Relaxed structures from a DFT study of Pd on Ga's site in GaN (P63mc)

They can include metastable forms and reference structures, such as a clean host or a free molecule. Learned potentials proposed many of the starting structures, and made any amorphous part.

A periodic cell (Ga35N36Pd, charge -1, atomic moments summing to 1.7 μB), relaxed in r2SCAN:
72
Lattice="9.5516 0 0 4.7758 8.2719 0 0 0 10.3689" pbc="T T T"
Pd 9.582 1.794 0.184
N 3.179 1.837 1.94
N 6.368 1.838 1.944
N 4.778 4.597 1.949
N 6.367 7.366 1.941
N 9.553 7.355 1.944
N 12.737 7.363 1.944
N 7.961 4.606 1.953
N 11.143 4.603 1.951
N 9.538 1.871 2.327
Ga 1.599 0.923 2.625
Ga 4.774 0.924 2.571
Ga 7.941 0.918 2.634
Ga 3.179 3.676 2.578
Ga 6.375 3.676 2.581
Ga 9.55 3.719 2.647
Ga 4.777 6.443 2.576
Ga 7.956 6.442 2.577
Ga 11.148 6.439 2.578
N 4.782 0.922 4.526
N 3.191 3.683 4.532
N 6.374 3.68 4.536
N 4.78 6.435 4.53
N 7.966 6.439 4.531
N 11.148 6.439 4.532
N 1.626 0.908 4.583
N 7.937 0.906 4.588
N 9.559 3.724 4.598
Ga 9.557 1.847 5.133
Ga 3.202 1.845 5.181
Ga 6.362 1.843 5.187
Ga 4.782 4.599 5.176
Ga 7.959 4.609 5.195
Ga 11.158 4.61 5.195
Ga 6.375 7.346 5.18
Ga 12.738 7.346 5.186
Ga 9.557 7.357 5.176
N 3.204 1.846 7.117
N 6.358 1.844 7.125
N 9.555 1.832 7.098
N 4.78 4.59 7.129
N 7.954 4.595 7.135
N 11.159 4.596 7.135
N 6.37 7.326 7.116
N 9.555 7.35 7.13
N 12.74 7.33 7.123
Ga 1.598 0.912 7.725
Ga 7.966 0.914 7.737
Ga 4.779 0.919 7.78
Ga 3.189 3.673 7.776
Ga 6.372 3.673 7.778
Ga 9.557 3.659 7.763
Ga 4.78 6.428 7.773
Ga 7.962 6.428 7.782
Ga 11.148 6.428 7.782
N 1.717 0.848 9.612
N 7.873 0.858 9.636
N 4.789 0.921 9.727
N 3.197 3.681 9.728
N 6.374 3.68 9.729
N 9.563 3.767 9.673
N 4.785 6.429 9.725
N 7.974 6.428 9.726
N 11.15 6.43 9.729
Ga 3.18 1.834 10.345
Ga 6.381 7.361 10.344
Ga 6.394 1.836 10.352
Ga 4.785 4.596 10.365
Ga 7.98 4.587 10.362
Ga 11.143 4.587 10.362
Ga 9.559 7.354 10.356
Ga 12.744 7.361 10.351

A periodic cell (Ga35N36Pd, charge +1, atomic moments summing to 1.7 μB), relaxed in r2SCAN:
72
Lattice="9.5516 0 0 4.7758 8.2719 0 0 0 10.3689" pbc="T T T"
Ga 3.209 1.85 0.02
Ga 6.354 1.863 0.006
Ga 4.769 4.59 0.004
Ga 7.921 4.627 0.02
Ga 11.166 4.609 0.018
Ga 6.377 7.299 0.021
Ga 12.75 7.325 0.005
Ga 9.554 7.352 0.005
N 6.389 1.842 1.947
N 12.752 7.364 1.946
N 3.205 1.839 1.957
N 4.78 4.593 1.952
N 7.963 4.602 1.959
N 11.158 4.607 1.956
N 6.379 7.347 1.959
N 9.56 7.354 1.951
N 9.607 1.865 2.055
Ga 1.644 0.899 2.621
Ga 4.795 0.916 2.594
Ga 7.963 0.917 2.604
Ga 3.192 3.677 2.604
Ga 6.372 3.682 2.599
Ga 9.563 3.726 2.62
Ga 4.786 6.429 2.597
Ga 7.972 6.438 2.605
Ga 11.154 6.446 2.594
N 4.786 0.921 4.541
N 6.373 3.683 4.544
N 4.785 6.432 4.542
N 11.152 6.439 4.541
N 1.608 0.916 4.562
N 7.974 0.925 4.55
N 3.19 3.679 4.551
N 9.559 3.689 4.561
N 7.969 6.438 4.55
Ga 3.199 1.843 5.186
Ga 6.37 1.847 5.171
Ga 9.569 1.847 5.176
Ga 4.78 4.597 5.187
Ga 7.959 4.603 5.184
Ga 11.156 4.604 5.186
Ga 6.374 7.346 5.184
Ga 12.746 7.347 5.17
Ga 9.56 7.356 5.183
N 3.183 1.834 7.141
N 6.357 1.842 7.122
N 9.553 1.836 7.139
N 4.769 4.588 7.139
N 7.948 4.595 7.135
N 11.142 4.593 7.141
N 6.364 7.34 7.135
N 9.552 7.349 7.136
N 12.736 7.337 7.121
Ga 1.595 0.903 7.742
Ga 7.946 0.908 7.696
Ga 9.541 3.683 7.741
Ga 4.776 0.914 7.762
Ga 3.18 3.671 7.774
Ga 6.362 3.676 7.769
Ga 4.775 6.424 7.768
Ga 7.961 6.431 7.769
Ga 11.141 6.432 7.763
N 7.898 0.882 9.647
N 1.661 0.841 9.714
N 4.783 0.916 9.723
N 3.176 3.671 9.73
N 6.364 3.682 9.726
N 9.52 3.775 9.708
N 4.78 6.425 9.725
N 7.972 6.439 9.722
N 11.146 6.438 9.722
Pd 9.546 1.832 10.356

A periodic cell (Ga35N36Pd, charge +3), relaxed in r2SCAN:
72
Lattice="9.5516 0 0 4.7758 8.2719 0 0 0 10.3689" pbc="T T T"
Ga 3.229 1.901 0.045
Ga 6.297 1.893 0.037
Ga 4.776 4.611 0.016
Ga 7.902 4.636 0.026
Ga 11.2 4.623 0.032
Ga 6.359 7.3 0.035
Ga 12.73 7.291 0.036
Ga 9.538 7.36 0.023
N 9.55 1.822 1.948
N 3.182 1.845 1.966
N 6.352 1.845 1.96
N 4.768 4.598 1.96
N 7.949 4.596 1.954
N 11.141 4.595 1.956
N 6.361 7.345 1.961
N 12.726 7.344 1.96
N 9.543 7.354 1.962
Ga 1.645 0.881 2.616
Ga 4.768 0.911 2.621
Ga 7.887 0.881 2.619
Ga 3.185 3.684 2.622
Ga 6.353 3.684 2.618
Ga 9.543 3.739 2.614
Ga 4.769 6.427 2.62
Ga 7.96 6.436 2.616
Ga 11.124 6.435 2.616
N 1.583 0.926 4.547
N 7.956 0.925 4.547
N 9.546 3.676 4.546
N 4.769 0.923 4.561
N 3.181 3.683 4.561
N 6.363 3.684 4.559
N 4.773 6.44 4.56
N 7.955 6.44 4.558
N 11.139 6.439 4.557
Ga 9.545 1.841 5.174
Ga 3.185 1.85 5.183
Ga 6.354 1.852 5.183
Ga 4.772 4.602 5.193
Ga 7.946 4.605 5.183
Ga 11.149 4.602 5.182
Ga 6.362 7.349 5.185
Ga 12.732 7.345 5.182
Ga 9.547 7.358 5.191
N 3.17 1.846 7.147
N 6.349 1.846 7.146
N 9.534 1.838 7.141
N 4.765 4.601 7.144
N 7.945 4.601 7.148
N 11.135 4.599 7.144
N 9.539 7.356 7.143
N 12.723 7.35 7.143
N 6.355 7.358 7.152
Ga 1.585 0.925 7.709
Ga 7.931 0.913 7.7
Ga 9.541 3.687 7.697
Ga 4.761 0.916 7.757
Ga 3.18 3.686 7.769
Ga 6.349 3.685 7.77
Ga 4.764 6.432 7.77
Ga 7.955 6.442 7.764
Ga 11.123 6.439 7.758
N 1.603 0.944 9.741
N 4.757 0.92 9.724
N 7.898 0.906 9.723
N 3.187 3.693 9.727
N 6.363 3.688 9.728
N 9.557 3.705 9.706
N 4.769 6.449 9.729
N 11.124 6.442 9.723
N 7.959 6.45 9.722
Pd 9.515 1.838 10.344

A periodic cell (Ga35N36Pd, charge -3), relaxed in r2SCAN:
72
Lattice="9.5516 0 0 4.7758 8.2719 0 0 0 10.3689" pbc="T T T"
Ga 3.095 1.837 0.007
Ga 6.324 7.41 0.005
Pd 9.973 1.612 0.365
N 3.23 1.832 1.987
N 6.352 1.83 1.952
N 4.77 4.588 1.956
N 7.949 4.593 1.952
N 11.139 4.594 1.967
N 6.383 7.299 1.984
N 9.554 7.339 1.956
N 12.725 7.343 1.962
N 9.45 1.882 2.425
Ga 1.55 0.931 2.482
Ga 4.782 0.905 2.586
Ga 7.909 0.901 2.624
Ga 3.174 3.661 2.58
Ga 6.371 3.662 2.579
Ga 9.533 3.709 2.624
Ga 4.771 6.433 2.579
Ga 7.964 6.416 2.584
Ga 11.145 6.421 2.582
N 1.622 0.897 4.532
N 4.785 0.9 4.543
N 3.183 3.684 4.536
N 6.364 3.67 4.543
N 4.762 6.423 4.534
N 7.972 6.423 4.54
N 11.139 6.43 4.546
N 7.905 0.883 4.597
N 9.55 3.734 4.598
Ga 3.189 1.831 5.142
Ga 9.545 1.836 5.074
Ga 6.371 7.343 5.14
Ga 6.353 1.83 5.211
Ga 4.774 4.592 5.187
Ga 7.952 4.601 5.21
Ga 11.147 4.602 5.205
Ga 9.551 7.345 5.203
Ga 12.725 7.339 5.206
N 6.344 1.84 7.143
N 9.534 1.833 7.057
N 3.206 1.853 7.074
N 4.77 4.585 7.134
N 7.935 4.592 7.141
N 11.151 4.593 7.139
N 6.356 7.301 7.07
N 12.728 7.327 7.139
N 9.541 7.345 7.156
Ga 1.585 0.906 7.653
Ga 4.753 0.923 7.818
Ga 7.966 0.919 7.8
Ga 9.543 3.648 7.799
Ga 3.176 3.661 7.782
Ga 6.361 3.667 7.801
Ga 4.774 6.428 7.781
Ga 7.934 6.429 7.818
Ga 11.139 6.421 7.824
N 1.859 0.746 9.458
N 7.865 0.872 9.673
N 3.192 3.685 9.725
N 6.357 3.675 9.744
N 9.542 3.786 9.668
N 4.765 6.415 9.724
N 4.766 0.936 9.758
N 7.939 6.421 9.754
N 11.148 6.426 9.76
Ga 6.399 1.817 10.354
Ga 11.104 4.549 10.362
Ga 4.772 4.593 10.367
Ga 7.989 4.567 10.352
Ga 9.538 7.353 10.353
Ga 12.75 7.404 10.359

A periodic cell (Ga35N36Pd, charge -2, atomic moments summing to 0.9 μB), relaxed in r2SCAN:
72
Lattice="9.5516 0 0 4.7758 8.2719 0 0 0 10.3689" pbc="T T T"
Pd 9.519 1.612 0.34
N 3.196 1.839 1.933
N 6.378 1.84 1.93
N 4.786 4.598 1.946
N 7.969 4.61 1.945
N 11.156 4.612 1.94
N 9.56 7.357 1.942
N 12.738 7.35 1.949
N 6.384 7.351 1.958
N 9.58 1.891 2.436
Ga 1.619 0.913 2.609
Ga 4.787 0.926 2.562
Ga 7.971 0.919 2.589
Ga 3.183 3.678 2.568
Ga 6.388 3.677 2.569
Ga 9.565 3.739 2.627
Ga 4.784 6.444 2.573
Ga 7.968 6.438 2.575
Ga 11.154 6.44 2.571
N 4.791 0.924 4.521
N 3.197 3.687 4.526
N 6.382 3.687 4.526
N 4.79 6.439 4.527
N 7.975 6.444 4.531
N 11.153 6.445 4.528
N 1.652 0.904 4.581
N 7.939 0.908 4.567
N 9.567 3.75 4.591
Ga 9.571 1.859 5.087
Ga 3.212 1.849 5.182
Ga 6.373 1.847 5.171
Ga 4.789 4.603 5.17
Ga 7.968 4.617 5.196
Ga 11.165 4.619 5.197
Ga 6.385 7.353 5.183
Ga 9.564 7.361 5.179
Ga 12.744 7.354 5.173
N 9.56 1.849 7.065
N 3.208 1.854 7.117
N 6.357 1.854 7.107
N 4.784 4.597 7.121
N 7.951 4.608 7.127
N 11.169 4.607 7.129
N 6.373 7.336 7.114
N 12.745 7.334 7.106
N 9.558 7.356 7.133
Ga 1.588 0.928 7.734
Ga 7.976 0.927 7.713
Ga 4.783 0.927 7.784
Ga 3.192 3.681 7.777
Ga 6.377 3.68 7.774
Ga 9.559 3.671 7.784
Ga 4.783 6.437 7.77
Ga 7.961 6.437 7.801
Ga 11.156 6.436 7.796
N 1.714 0.858 9.61
N 7.855 0.856 9.586
N 4.789 0.935 9.727
N 3.2 3.689 9.724
N 6.375 3.691 9.722
N 9.559 3.816 9.657
N 4.787 6.426 9.716
N 11.168 6.45 9.736
N 7.958 6.454 9.739
Ga 3.162 1.838 10.334
Ga 6.413 1.841 10.33
Ga 8.003 4.593 10.342
Ga 11.122 4.589 10.339
Ga 9.563 7.359 10.345
Ga 12.77 7.398 10.349
Ga 4.787 4.601 10.357
Ga 6.355 7.401 10.357

A periodic cell (Ga35N36Pd, atomic moments summing to 2.5 μB), relaxed in r2SCAN:
72
Lattice="9.5516 0 0 4.7758 8.2719 0 0 0 10.3689" pbc="T T T"
Ga 6.355 1.849 0.006
Pd 9.548 1.835 0.011
Ga 3.208 1.85 0.006
Ga 7.956 4.611 0.001
Ga 11.166 4.607 0.005
Ga 6.381 7.338 0.003
Ga 12.738 7.334 0.006
N 9.556 7.351 1.948
N 3.189 1.837 1.955
N 6.371 1.837 1.955
N 4.781 4.595 1.95
N 7.965 4.596 1.953
N 11.148 4.595 1.954
N 6.373 7.351 1.954
N 12.739 7.351 1.955
N 9.556 1.836 2.111
Ga 1.615 0.907 2.614
Ga 4.78 0.915 2.588
Ga 7.946 0.908 2.616
Ga 3.189 3.676 2.59
Ga 6.373 3.677 2.591
Ga 9.556 3.696 2.615
Ga 4.781 6.433 2.591
Ga 7.966 6.433 2.589
Ga 11.146 6.433 2.589
N 4.783 0.92 4.539
N 3.194 3.68 4.54
N 6.373 3.68 4.54
N 4.784 6.435 4.541
N 7.968 6.437 4.54
N 11.15 6.437 4.539
N 1.607 0.917 4.565
N 7.96 0.918 4.567
N 9.559 3.688 4.565
Ga 3.198 1.845 5.182
Ga 6.367 1.844 5.183
Ga 9.56 1.842 5.18
Ga 4.783 4.598 5.184
Ga 7.961 4.602 5.183
Ga 11.157 4.602 5.183
Ga 6.376 7.349 5.183
Ga 12.741 7.348 5.183
Ga 9.559 7.356 5.182
N 3.194 1.843 7.128
N 6.362 1.843 7.128
N 9.553 1.835 7.14
N 4.78 4.595 7.136
N 7.955 4.598 7.129
N 11.155 4.597 7.128
N 6.37 7.342 7.129
N 12.74 7.341 7.128
N 9.556 7.351 7.134
Ga 1.605 0.913 7.749
Ga 7.95 0.911 7.745
Ga 9.555 3.685 7.748
Ga 4.778 0.918 7.773
Ga 3.189 3.676 7.773
Ga 6.371 3.676 7.774
Ga 4.78 6.432 7.775
Ga 7.964 6.433 7.776
Ga 11.147 6.431 7.774
N 7.841 0.85 9.677
N 1.716 0.859 9.679
N 4.781 0.92 9.725
N 3.195 3.681 9.728
N 6.374 3.68 9.728
N 9.562 3.812 9.676
N 4.783 6.435 9.729
N 7.97 6.437 9.724
N 11.148 6.435 9.725
Ga 4.784 4.598 10.367
Ga 9.557 7.354 10.363

A periodic cell (Ga35N36Pd, charge +2, atomic moments summing to 0.8 μB), relaxed in r2SCAN:
72
Lattice="9.5516 0 0 4.7758 8.2719 0 0 0 10.3689" pbc="T T T"
Ga 3.235 1.859 0.021
Ga 6.354 1.872 0.022
Ga 4.789 4.585 0.004
Ga 7.924 4.635 0.025
Ga 11.207 4.622 0.026
Ga 6.39 7.284 0.017
Ga 12.768 7.294 0.018
Ga 9.567 7.35 0.009
N 12.754 7.351 1.95
N 3.2 1.838 1.952
N 6.379 1.843 1.952
N 9.567 1.868 1.951
N 4.786 4.59 1.95
N 7.96 4.607 1.956
N 11.164 4.604 1.954
N 6.379 7.346 1.951
N 9.566 7.352 1.951
Ga 1.644 0.892 2.593
Ga 4.791 0.911 2.601
Ga 7.932 0.898 2.599
Ga 3.2 3.678 2.606
Ga 6.373 3.682 2.607
Ga 9.559 3.742 2.601
Ga 4.79 6.421 2.601
Ga 7.977 6.441 2.605
Ga 11.153 6.441 2.603
N 1.6 0.923 4.534
N 4.791 0.921 4.545
N 7.982 0.925 4.539
N 3.197 3.679 4.549
N 9.565 3.678 4.54
N 4.792 6.43 4.543
N 7.977 6.438 4.548
N 11.159 6.438 4.547
N 6.381 3.679 4.551
Ga 3.204 1.845 5.173
Ga 6.378 1.845 5.176
Ga 9.568 1.846 5.176
Ga 4.788 4.595 5.187
Ga 7.967 4.601 5.179
Ga 11.164 4.601 5.178
Ga 6.38 7.344 5.17
Ga 12.754 7.345 5.17
Ga 9.566 7.356 5.185
N 3.197 1.832 7.133
N 6.381 1.834 7.138
N 9.569 1.833 7.147
N 4.785 4.585 7.138
N 7.968 4.591 7.138
N 11.155 4.591 7.14
N 6.378 7.337 7.125
N 9.565 7.349 7.135
N 12.752 7.34 7.128
Ga 1.619 0.896 7.715
Ga 7.967 0.902 7.705
Ga 9.56 3.685 7.73
Ga 4.79 0.91 7.757
Ga 3.197 3.671 7.766
Ga 6.377 3.674 7.767
Ga 4.79 6.419 7.764
Ga 7.977 6.431 7.761
Ga 11.152 6.433 7.756
N 1.667 0.844 9.704
N 4.799 0.913 9.719
N 7.94 0.881 9.709
N 3.194 3.669 9.723
N 6.385 3.676 9.723
N 9.549 3.765 9.735
N 4.797 6.42 9.721
N 7.989 6.438 9.715
N 11.159 6.441 9.718
Pd 9.569 1.846 10.321

A periodic cell (Ga35N36Pd, charge -2, atomic moments summing to 0.9 μB), relaxed in r2SCAN:
72
Lattice="9.5516 0 0 4.7758 8.2719 0 0 0 10.3689" pbc="T T T"
Ga 3.132 1.847 0.002
Ga 4.764 4.616 0.007
Ga 7.979 4.604 0.001
Ga 11.101 4.598 0.001
Ga 6.346 7.41 0.008
Pd 9.283 1.643 0.329
N 3.199 1.86 1.965
N 6.372 1.86 1.955
N 4.776 4.617 1.964
N 7.962 4.625 1.972
N 11.151 4.634 1.966
N 6.374 7.375 1.977
N 9.549 7.375 1.962
N 12.731 7.369 1.971
N 9.643 1.916 2.373
Ga 4.785 0.943 2.582
Ga 8 0.958 2.58
Ga 3.175 3.696 2.593
Ga 6.377 3.698 2.587
Ga 9.567 3.752 2.647
Ga 4.778 6.463 2.589
Ga 7.957 6.456 2.596
Ga 11.144 6.462 2.589
Ga 1.64 0.929 2.651
N 4.777 0.939 4.539
N 6.368 3.708 4.541
N 4.784 6.452 4.543
N 11.14 6.461 4.545
N 1.64 0.92 4.612
N 7.948 0.935 4.568
N 3.185 3.701 4.553
N 9.554 3.755 4.609
N 7.964 6.462 4.554
Ga 9.57 1.876 5.135
Ga 3.201 1.863 5.215
Ga 6.362 1.865 5.166
Ga 4.776 4.618 5.194
Ga 7.955 4.632 5.211
Ga 11.151 4.634 5.218
Ga 6.375 7.369 5.212
Ga 9.554 7.379 5.2
Ga 12.736 7.369 5.17
N 6.328 1.875 7.099
N 9.539 1.863 7.099
N 4.765 4.611 7.144
N 7.935 4.622 7.146
N 12.728 7.338 7.101
N 6.356 7.359 7.148
N 3.182 1.864 7.152
N 11.147 4.617 7.153
N 9.545 7.371 7.154
Ga 7.939 0.933 7.688
Ga 1.561 0.947 7.803
Ga 4.768 0.944 7.808
Ga 3.172 3.693 7.808
Ga 6.359 3.692 7.79
Ga 9.538 3.684 7.818
Ga 11.143 6.45 7.815
Ga 4.764 6.452 7.788
Ga 7.946 6.452 7.82
N 7.757 0.83 9.532
N 1.655 0.888 9.692
N 6.352 3.706 9.739
N 9.535 3.811 9.696
N 4.771 6.441 9.734
N 4.753 0.949 9.752
N 3.177 3.699 9.754
N 7.944 6.463 9.757
N 11.147 6.451 9.757
Ga 6.385 1.856 10.347
Ga 9.546 7.372 10.366
Ga 12.752 7.41 10.364

A periodic cell (Ga69N70Pd, charge -1, atomic moments summing to 1.7 μB), relaxed in r2SCAN:
140
Lattice="9.5516 5.5146 -5.1844 3.1839 11.0292 5.1844 11.1435 -2.7573 5.1844" pbc="T T T"
N 7.955 4.6 -3.227
N 11.144 4.605 -3.233
N 9.53 7.378 -2.873
Ga 6.369 3.677 -2.591
Ga 9.551 3.691 -2.593
Ga 11.145 6.437 -2.551
Ga 7.936 6.43 -2.541
N 1.724 0.842 -0.749
N 6.368 3.67 -0.635
N 9.55 3.678 -0.636
N 12.732 3.674 -0.646
N 15.905 3.678 -0.64
N 7.927 6.414 -0.58
N 11.169 6.416 -0.589
N 14.331 6.434 -0.636
N 9.549 9.234 -0.574
N 12.732 9.189 -0.632
N 11.149 11.954 -0.633
Ga 3.18 1.829 -0.011
Ga 6.376 1.836 0.007
Ga 9.555 1.838 -0.005
Ga 12.741 1.839 -0.01
Ga 4.775 4.592 0.002
Ga 7.956 4.584 0.022
Ga 11.145 4.585 0.015
Ga 14.322 4.593 -0.001
Ga 17.523 4.588 -0.004
Ga 15.926 7.349 0
Ga 6.356 7.352 0.021
Ga 9.548 7.357 -0.036
Ga 12.741 7.351 0.014
Ga 7.948 10.123 0.022
Ga 11.149 10.122 0.02
Ga 14.325 10.107 0
Ga 12.74 12.875 0.001
N 9.549 1.835 1.94
N 12.745 1.84 1.935
N 9.552 7.354 1.944
N 4.776 -0.917 1.952
N 3.181 1.836 1.954
N 6.369 1.838 1.96
N 15.922 1.841 1.953
N 1.589 4.602 1.965
N 4.773 4.593 1.958
N 7.961 4.586 1.972
N 11.143 4.585 1.966
N 14.322 4.595 1.951
N 17.504 4.593 1.956
N 6.363 7.354 1.971
N 12.74 7.355 1.964
N 15.923 7.351 1.953
N 19.101 7.362 1.959
N 7.949 10.116 1.97
N 11.15 10.117 1.969
N 14.328 10.112 1.952
N 17.51 10.116 1.951
N 9.553 12.866 1.954
N 12.737 12.876 1.954
N 15.92 12.869 1.951
Ga 4.773 0.921 2.592
Ga 7.966 0.915 2.592
Ga 11.15 0.908 2.584
Ga 14.327 0.919 2.588
Ga 3.174 3.672 2.595
Ga 6.366 3.674 2.599
Ga 9.554 3.662 2.604
Ga 12.736 3.667 2.6
Ga 15.916 3.678 2.593
Ga 4.774 6.431 2.599
Ga 7.966 6.435 2.588
Ga 11.138 6.432 2.584
Ga 14.33 6.43 2.59
Ga 17.52 6.429 2.592
Ga 6.358 9.195 2.603
Ga 9.548 9.189 2.584
Ga 12.738 9.192 2.596
Ga 15.921 9.191 2.586
Ga 19.103 9.195 2.588
Ga 7.955 11.955 2.6
Ga 11.146 11.956 2.595
Ga 14.328 11.952 2.587
Ga 17.515 11.955 2.586
Ga 15.916 14.712 2.585
Ga 20.688 6.467 2.651
N 9.452 -1.903 4.468
N 7.961 0.918 4.545
N 14.332 0.919 4.544
N 11.151 1.022 4.489
N 15.915 3.675 4.549
N 7.965 6.43 4.546
N 11.143 6.429 4.538
N 14.33 6.43 4.536
N 17.515 6.428 4.546
N 3.188 9.188 4.541
N 9.552 9.188 4.539
N 12.736 9.188 4.541
N 15.924 9.19 4.534
N 19.102 9.192 4.54
N 14.331 11.949 4.535
N 20.689 11.934 4.545
N 11.15 11.95 4.542
N 17.515 11.953 4.533
N 6.366 3.675 4.552
N 9.546 3.679 4.554
N 12.746 3.685 4.551
N 4.777 6.428 4.551
N 6.377 9.171 4.552
N 7.984 11.95 4.551
Ga 9.565 1.826 5.186
Ga 12.731 1.832 5.19
Ga 7.962 4.596 5.183
Ga 11.145 4.591 5.182
Ga 14.328 4.598 5.189
Ga 6.374 7.346 5.183
Ga 12.736 7.346 5.171
Ga 15.92 7.348 5.169
Ga 9.557 7.353 5.181
Ga 4.782 10.119 5.174
Ga 7.96 10.111 5.18
Ga 11.141 10.111 5.173
Ga 14.328 10.109 5.172
Ga 17.517 10.118 5.168
Ga 20.692 10.107 5.186
Ga 19.107 12.87 5.182
Ga 22.287 12.872 5.18
Pd 11.176 -0.958 5.35
N 11.145 4.597 7.137
N 14.329 4.595 7.141
N 12.737 7.34 7.113
N 15.917 7.337 7.108
N 9.555 7.356 7.134
N 11.138 10.115 7.116
N 14.332 10.106 7.112
N 17.527 10.122 7.108
Ga 15.931 9.185 7.737
Ga 12.737 3.68 7.781
Ga 11.149 6.437 7.777
Ga 14.328 6.438 7.772
Ga 9.556 9.196 7.777
Ga 12.738 9.188 7.755

A periodic cell (Ga69N70Pd, charge +1, atomic moments summing to 1.7 μB), relaxed in r2SCAN:
140
Lattice="9.5516 5.5146 -5.1844 3.1839 11.0292 5.1844 11.1435 -2.7573 5.1844" pbc="T T T"
N 7.966 4.606 -3.24
N 11.151 4.591 -3.223
N 9.597 7.382 -3.132
Ga 6.367 3.68 -2.593
Ga 9.554 3.676 -2.587
Ga 7.952 6.433 -2.588
Ga 11.189 6.417 -2.568
N 1.669 0.834 -0.656
N 6.367 3.678 -0.643
N 9.551 3.677 -0.639
N 12.738 3.672 -0.635
N 15.917 3.673 -0.642
N 7.963 6.436 -0.645
N 11.151 6.428 -0.626
N 14.327 6.432 -0.635
N 9.551 9.201 -0.622
N 12.735 9.191 -0.632
N 11.144 11.949 -0.635
Ga 3.211 1.841 0.022
Ga 6.373 1.843 0.001
Ga 9.548 1.837 -0.009
Ga 12.737 1.835 -0.003
Ga 4.778 4.596 0.003
Ga 7.959 4.595 -0.002
Ga 11.145 4.588 0.004
Ga 14.322 4.596 0.004
Ga 17.485 4.614 -0.001
Ga 6.366 7.354 -0.001
Ga 9.556 7.356 -0.002
Ga 12.739 7.355 0.01
Ga 15.909 7.36 0.004
Ga 7.954 10.116 0.006
Ga 11.148 10.113 0.011
Ga 14.328 10.111 0.005
Ga 12.737 12.857 0.004
N 9.545 1.844 1.947
N 7.958 4.599 1.947
N 17.519 4.598 1.945
N 6.369 7.35 1.948
N 9.553 7.354 1.948
N 4.777 -0.918 1.954
N 3.198 1.841 1.961
N 6.369 1.843 1.953
N 12.733 1.836 1.957
N 15.917 1.837 1.955
N 1.597 4.604 1.962
N 4.774 4.596 1.953
N 11.144 4.594 1.954
N 14.329 4.593 1.955
N 12.738 7.354 1.958
N 15.921 7.353 1.955
N 19.1 7.362 1.963
N 7.958 10.113 1.955
N 11.145 10.114 1.959
N 14.329 10.112 1.957
N 17.512 10.114 1.953
N 9.552 12.873 1.955
N 12.737 12.872 1.955
N 15.923 12.866 1.953
Ga 4.789 0.917 2.599
Ga 7.956 0.924 2.585
Ga 11.132 0.927 2.563
Ga 14.325 0.917 2.594
Ga 3.189 3.68 2.606
Ga 6.367 3.681 2.594
Ga 9.548 3.684 2.587
Ga 12.734 3.677 2.591
Ga 15.92 3.675 2.592
Ga 4.779 6.433 2.594
Ga 7.963 6.436 2.588
Ga 11.143 6.434 2.588
Ga 14.329 6.432 2.59
Ga 17.509 6.437 2.599
Ga 20.699 6.482 2.623
Ga 6.372 9.186 2.588
Ga 9.551 9.191 2.588
Ga 12.738 9.193 2.593
Ga 15.921 9.193 2.592
Ga 19.102 9.205 2.599
Ga 7.962 11.948 2.593
Ga 11.144 11.952 2.591
Ga 14.33 11.95 2.592
Ga 17.515 11.95 2.592
Ga 15.93 14.698 2.598
N 9.484 -1.869 4.467
N 7.951 0.925 4.542
N 11.1 1.012 4.534
N 6.367 3.678 4.546
N 9.545 3.693 4.542
N 12.731 3.674 4.546
N 15.921 3.673 4.542
N 4.778 6.432 4.546
N 7.965 6.434 4.541
N 11.144 6.431 4.541
N 14.329 6.425 4.54
N 17.512 6.433 4.545
N 3.188 9.184 4.542
N 6.383 9.173 4.543
N 9.553 9.189 4.54
N 12.737 9.19 4.549
N 15.921 9.189 4.547
N 19.104 9.196 4.549
N 7.965 11.945 4.546
N 14.328 11.948 4.547
N 17.514 11.948 4.547
N 11.142 11.951 4.541
N 20.696 11.951 4.542
N 14.317 0.912 4.551
Pd 11.14 -0.916 5.176
Ga 9.499 1.88 5.207
Ga 12.751 1.851 5.208
Ga 7.952 4.607 5.185
Ga 11.14 4.601 5.187
Ga 14.332 4.593 5.186
Ga 6.375 7.339 5.185
Ga 12.736 7.345 5.168
Ga 15.917 7.348 5.176
Ga 9.554 7.353 5.182
Ga 4.792 10.046 5.205
Ga 7.965 10.104 5.186
Ga 11.138 10.114 5.167
Ga 14.329 10.11 5.172
Ga 17.511 10.111 5.181
Ga 20.696 10.107 5.189
Ga 22.294 12.841 5.183
Ga 19.101 12.866 5.188
N 11.144 4.597 7.139
N 14.331 4.594 7.137
N 12.738 7.341 7.122
N 15.92 7.342 7.129
N 9.554 7.354 7.136
N 11.134 10.119 7.122
N 14.33 10.11 7.141
N 17.51 10.11 7.14
Ga 12.72 9.183 7.705
Ga 15.925 9.174 7.749
Ga 12.739 3.689 7.784
Ga 11.143 6.435 7.771
Ga 14.33 6.43 7.77
Ga 9.551 9.191 7.772
